Crystal record: W3TiS3Se5 (P3m1)

This crystal was modelled from W3MoS3Se5 (P3m1; itself made from WSe2 by substitution) by replacing Mo by Ti.

Method
We optimised the atoms and lattice with plane-wave PBE+D3(BJ) in VASP, keeping the symmetry.

Computing times, on virtual CPUs of a shared server
Method | k-points | One run
PBE+D3(BJ) (VASP) | 12×12×1 | 1.9 min on 4 CPUs
One run is the wall time to compute the 12-atom cell from scratch, at fixed geometry with those k-points, plus any analysis of its bands, orbitals and charges, which differs between methods.

The density of states is a broadened average over interpolated bands, and can be 20% or more from the value at the Fermi level itself. The formation energy's elemental references include the S8 molecule.

Structure
The crystal is trigonal (P3m1). Its primitive cell in extended XYZ format, in Å:
12
Lattice="1.6327 2.828 0 1.6327 -2.828 0 0 0 -24.8624" pbc="T T T"
S 0 0 -20.102
S 1.633 -0.943 -17.223
S 1.633 -0.943 -1.422
Se 1.633 -0.943 -14.052
Se 0 0 -23.324
Se 0 0 -7.666
Se 1.633 -0.943 -4.648
Se 0 0 -11.05
Ti 0 0 -15.768
W 1.633 -0.943 -21.62
W 0 0 -2.944
W 1.633 -0.943 -9.356

Properties
Method | Formation energy (eV/atom) | Volume per atom (Å³) | Density of states within 0.4 eV of E_F (states/eV per atom)
PBE+D3(BJ) | −0.785 | 19.13 | 0.18

It has no band gap in PBE+D3(BJ), and the states at the Fermi level are mainly Ti d and W d. The tight-binding model GFN1-xTB disagrees on the density of states within 0.4 eV of E_F, giving 0.31 states/eV per atom.